Relaxed structures: Cs2AgInBr6

In Cs2AgInBr6, every Cs atom was replaced by K or Rb. Each began in the structure of Cs2AgInBr6, and the atoms and the lattice relaxed within its symmetry.

Rb2AgInBr6 (Fm-3m), unstable to distortion according to a learned potential, relaxed in PBEsol (VASP):
{"group": "Fm-3m", "cell": {"a": 10.859}, "sites": [["Ag", "4b", 0, 0, 0.5], ["Br", "24e", 0, 0, 0.2472], ["In", "4a", 0, 0, 0], ["Rb", "8c", 0.25, 0.25, 0.25]]}

Rb2AgInBr6 (Fm-3m), held on the lattice of Cs2AgInBr6, relaxed in PBEsol (VASP):
{"group": "Fm-3m", "cell": {"a": 10.916}, "sites": [["Ag", "4b", 0, 0, 0.5], ["Br", "24e", 0, 0, 0.2468], ["In", "4a", 0, 0, 0], ["Rb", "8c", 0.25, 0.25, 0.25]]}
